Relaxed structures: W3MoS3Se5

In W3MoS3Se5, one Se atom in 20 (site 5 of 5) was replaced by As or Sb. All runs used one cell of 48 atoms, in which the atoms and the lattice relaxed.

W3MoS3Se5 (Pm), relaxed in BEEF-vdW (VASP):
{"group": "Pm", "cell": {"a": 5.669, "b": 3.278, "c": 13.794, "beta": 90.53}, "sites": [["Mo", "1a", 0.326, 0, 0.2492], ["S", "1a", 0.3414, 0, 0.8642], ["S", "1a", 0.6637, 0, 0.3587], ["S", "1b", 0.1573, 0.5, 0.1391], ["Se", "1a", 0.3366, 0, 0.6279], ["Se", "1a", 0.6575, 0, 0.124], ["Se", "1b", 0.1635, 0.5, 0.3742], ["Se", "1b", 0.8367, 0.5, 0.6304], ["Se", "1b", 0.843, 0.5, 0.877], ["W", "1a", 0.6697, 0, 0.7534], ["W", "1b", 0.176, 0.5, 0.753], ["W", "1b", 0.8285, 0.5, 0.2488]]}

As substituting for Se (site 5 of 5) in W3MoS3Se5 (Pm), 1 in 20, relaxed in r2SCAN+rVV10 (our DFT code):
48
Lattice="-5.6367 6.5174 0.0201 -5.6367 -6.5174 0.0201 5.5885 0 12.828" pbc="T T T"
Se -7.562 -3.25 1.521
As -7.572 0 1.501
Se -1.918 0 1.501
Se -7.562 3.25 1.521
S -4.74 -4.887 1.703
S -4.755 -1.62 1.698
S -4.755 1.62 1.698
S -4.74 4.887 1.703
Mo -3.806 -3.248 3.196
W -6.614 -1.618 3.204
W -0.971 -1.632 3.187
Mo -9.437 0 3.22
Mo -3.796 0 3.196
W -6.614 1.618 3.204
W -0.971 1.632 3.187
Mo -3.806 3.248 3.196
S -1.916 -3.257 4.687
S -7.549 0 4.719
S -1.906 0 4.689
S -1.916 3.257 4.687
Se -4.729 -4.878 4.899
Se -4.724 -1.621 4.899
Se -4.724 1.621 4.899
Se -4.729 4.878 4.899
Se -0.955 -4.887 8.027
Se -3.77 -3.259 8.005
Se -0.955 -1.63 8.025
Se -3.77 0 8.002
Se 1.865 0 7.984
Se -0.955 1.63 8.025
Se -3.77 3.259 8.005
Se -0.955 4.887 8.027
W -1.904 -3.257 9.706
W -4.686 -1.627 9.708
W 0.947 -1.629 9.688
W -1.905 0 9.703
W 3.732 0 9.684
W -4.686 1.627 9.708
W 0.947 1.629 9.688
W -1.904 3.257 9.706
S 1.871 -3.259 11.202
S -3.761 0 11.224
S 1.871 0 11.201
S 1.871 3.259 11.202
Se -0.936 -4.888 11.374
Se -0.94 -1.624 11.378
Se -0.94 1.624 11.378
Se -0.936 4.888 11.374

As substituting for Se (site 5 of 5) in W3MoS3Se5 (Pm), 1 in 20, relaxed in rVV10 (our DFT code):
48
Lattice="-5.7189 6.614 0.026 -5.7189 -6.614 0.026 5.6568 0 12.8802" pbc="T T T"
Se -7.69 -3.298 1.515
As -7.7 0 1.489
Se -1.962 0 1.488
Se -7.69 3.298 1.515
S -4.824 -4.959 1.708
S -4.839 -1.643 1.703
S -4.839 1.643 1.703
S -4.824 4.959 1.708
Mo -3.876 -3.296 3.218
W -0.999 -1.656 3.207
W -6.724 -1.641 3.229
Mo -9.587 0 3.248
Mo -3.865 0 3.218
W -6.724 1.641 3.229
W -0.999 1.656 3.207
Mo -3.876 3.296 3.218
S -1.957 -3.306 4.726
S -1.947 0 4.729
S -1.957 3.306 4.726
S -7.672 0 4.765
Se -4.809 -4.95 4.955
Se -4.804 -1.645 4.954
Se -4.804 1.645 4.954
Se -4.809 4.95 4.955
Se -0.971 -4.96 8.038
Se -3.826 -3.307 8.017
Se -0.971 -1.654 8.035
Se -3.826 0 8.014
Se 1.892 0 7.99
Se -0.971 1.654 8.035
Se -3.826 3.307 8.017
Se -0.971 4.96 8.038
W 0.962 -1.654 9.729
W -1.933 0 9.747
W 3.787 0 9.723
W 0.962 1.654 9.729
W -1.932 -3.305 9.751
W -4.753 -1.652 9.755
W -4.753 1.652 9.755
W -1.932 3.305 9.751
S 1.9 -3.307 11.262
S -3.814 0 11.29
S 1.9 0 11.262
S 1.9 3.307 11.262
Se -0.946 -4.96 11.45
Se -0.946 4.96 11.45
Se -0.95 -1.648 11.453
Se -0.95 1.648 11.453

As substituting for Se (site 5 of 5) in W3MoS3Se5 (Pm), 1 in 20, relaxed in BEEF-vdW (VASP):
48
Lattice="-5.682 6.5707 0.0212 -5.682 -6.5707 0.0212 5.6333 0 13.5233" pbc="T T T"
As -7.644 0 1.627
Se -1.943 0 1.632
Se -7.634 -3.275 1.654
Se -7.634 3.275 1.654
S -4.788 -4.926 1.858
S -4.804 -1.631 1.852
S -4.804 1.631 1.852
S -4.788 4.926 1.858
W -0.989 -1.645 3.344
W -0.989 1.645 3.344
Mo -3.847 -3.274 3.355
W -6.677 -1.63 3.363
Mo -9.524 0 3.382
Mo -3.836 0 3.355
W -6.677 1.63 3.363
Mo -3.847 3.274 3.355
S -1.941 -3.284 4.849
S -1.941 3.284 4.849
S -7.62 0 4.884
S -1.931 0 4.852
Se -4.778 -4.916 5.083
Se -4.771 -1.634 5.082
Se -4.771 1.634 5.082
Se -4.778 4.916 5.083
Se -0.951 -4.927 8.547
Se -3.793 -3.285 8.523
Se -0.952 -1.643 8.546
Se -3.792 0 8.521
Se 1.888 0 8.501
Se -0.952 1.643 8.546
Se -3.793 3.285 8.523
Se -0.951 4.927 8.547
W -1.91 -3.284 10.246
W -4.714 -1.641 10.25
W 0.966 -1.643 10.229
W -1.91 0 10.245
W 3.772 0 10.223
W -4.714 1.641 10.25
W 0.966 1.643 10.229
W -1.91 3.284 10.246
S 1.897 -3.286 11.751
S -3.782 0 11.774
S 1.898 0 11.751
S 1.897 3.286 11.751
Se -0.934 -4.928 11.94
Se -0.937 -1.639 11.943
Se -0.937 1.639 11.943
Se -0.934 4.928 11.94

Sb substituting for Se (site 5 of 5) in W3MoS3Se5 (Pm), 1 in 20, relaxed in r2SCAN+rVV10 (our DFT code):
48
Lattice="-5.6436 6.5275 0.0255 -5.6436 -6.5275 0.0255 5.5788 0 12.9205" pbc="T T T"
Sb -7.609 0 1.324
Se -7.587 -3.269 1.581
Se -1.935 0 1.56
Se -7.587 3.269 1.581
S -4.772 -4.889 1.768
S -4.767 -1.627 1.761
S -4.767 1.627 1.761
S -4.772 4.889 1.768
Mo -3.821 -3.254 3.258
W -6.622 -1.648 3.27
W -0.99 -1.632 3.251
Mo -9.493 0 3.288
Mo -3.813 0 3.256
W -6.622 1.648 3.27
W -0.99 1.632 3.251
Mo -3.821 3.254 3.258
S -7.57 0 4.739
S -1.932 -3.258 4.751
S -1.924 0 4.752
S -1.932 3.258 4.751
Se -4.75 -4.882 4.966
Se -4.738 -1.624 4.962
Se -4.738 1.624 4.962
Se -4.75 4.882 4.966
Se 1.867 0 8.033
Se -0.962 -4.896 8.079
Se -3.779 -3.263 8.059
Se -0.96 -1.632 8.079
Se -3.779 0 8.058
Se -0.96 1.632 8.079
Se -3.779 3.263 8.059
Se -0.962 4.896 8.079
W 0.95 -1.631 9.736
W 3.736 0 9.734
W 0.95 1.631 9.736
W -1.909 -3.265 9.758
W -4.697 -1.632 9.762
W -1.909 0 9.757
W -4.697 1.632 9.762
W -1.909 3.265 9.758
S 1.872 -3.264 11.25
S -3.771 0 11.269
S 1.874 0 11.251
S 1.872 3.264 11.25
Se -0.939 -4.896 11.43
Se -0.938 -1.632 11.425
Se -0.938 1.632 11.425
Se -0.939 4.896 11.43

Sb substituting for Se (site 5 of 5) in W3MoS3Se5 (Pm), 1 in 20, relaxed in rVV10 (our DFT code):
48
Lattice="-5.7247 6.6225 0.0349 -5.7247 -6.6225 0.0349 5.6377 0 12.9761" pbc="T T T"
Sb -7.743 0 1.317
Se -7.717 -3.315 1.586
Se -1.986 0 1.551
Se -7.717 3.315 1.586
S -4.859 -4.961 1.781
S -4.857 -1.651 1.773
S -4.857 1.651 1.773
S -4.859 4.961 1.781
Mo -3.895 -3.302 3.29
W -6.733 -1.667 3.309
W -1.021 -1.654 3.277
Mo -9.643 0 3.331
Mo -3.888 0 3.287
W -6.733 1.667 3.309
W -1.021 1.654 3.277
Mo -3.895 3.302 3.29
S -1.974 -3.306 4.799
S -7.694 0 4.801
S -1.968 0 4.8
S -1.974 3.306 4.799
Se -4.832 -4.954 5.031
Se -4.819 -1.648 5.028
Se -4.819 1.648 5.028
Se -4.832 4.954 5.031
Se 1.889 0 8.039
Se -0.983 -4.968 8.091
Se -3.839 -3.311 8.074
Se -0.981 -1.656 8.09
Se -3.84 0 8.073
Se -0.981 1.656 8.09
Se -3.839 3.311 8.074
Se -0.983 4.968 8.091
W -1.941 -3.313 9.804
W -4.768 -1.657 9.811
W 0.961 -1.655 9.776
W -1.941 0 9.802
W 3.785 0 9.772
W -4.768 1.657 9.811
W 0.961 1.655 9.776
W -1.941 3.313 9.804
S 1.897 -3.31 11.311
S -3.829 0 11.335
S 1.899 0 11.312
S 1.897 3.31 11.311
Se -0.952 -4.967 11.51
Se -0.95 -1.658 11.5
Se -0.95 1.658 11.5
Se -0.952 4.967 11.51

Sb substituting for Se (site 5 of 5) in W3MoS3Se5 (Pm), 1 in 20, relaxed in BEEF-vdW (VASP):
48
Lattice="-5.6793 6.5618 0.0364 -5.6793 -6.5618 0.0364 5.5929 0 13.7881" pbc="T T T"
Sb -7.693 0 1.472
Se -7.659 -3.264 1.804
Se -1.985 0 1.763
Se -7.659 3.264 1.804
S -4.827 -4.919 1.989
S -4.822 -1.631 1.986
S -4.822 1.631 1.986
S -4.827 4.919 1.989
Mo -3.873 -3.28 3.496
W -6.676 -1.623 3.522
W -1.016 -1.639 3.478
Mo -9.556 0 3.531
Mo -3.871 0 3.498
W -6.676 1.623 3.522
W -1.016 1.639 3.478
Mo -3.873 3.28 3.496
S -1.956 -3.286 4.991
S -7.639 0 5.018
S -1.956 0 4.995
S -1.956 3.286 4.991
Se -4.8 -4.914 5.23
Se -4.785 -1.64 5.237
Se -4.785 1.64 5.237
Se -4.8 4.914 5.23
Se -0.968 -4.922 8.709
Se -3.808 -3.281 8.693
Se -0.968 -1.639 8.711
Se -3.807 0 8.694
Se 1.873 0 8.656
Se -0.968 1.639 8.711
Se -3.808 3.281 8.693
Se -0.968 4.922 8.709
W -1.921 -3.282 10.411
W -4.726 -1.642 10.423
W 0.956 -1.639 10.386
W -1.921 0 10.415
W 3.759 0 10.376
W -4.726 1.642 10.423
W 0.956 1.639 10.386
W -1.921 3.282 10.411
S 1.889 -3.28 11.912
S -3.793 0 11.944
S 1.891 0 11.912
S 1.889 3.28 11.912
Se -0.941 -4.921 12.11
Se -0.939 -1.643 12.107
Se -0.939 1.643 12.107
Se -0.941 4.921 12.11
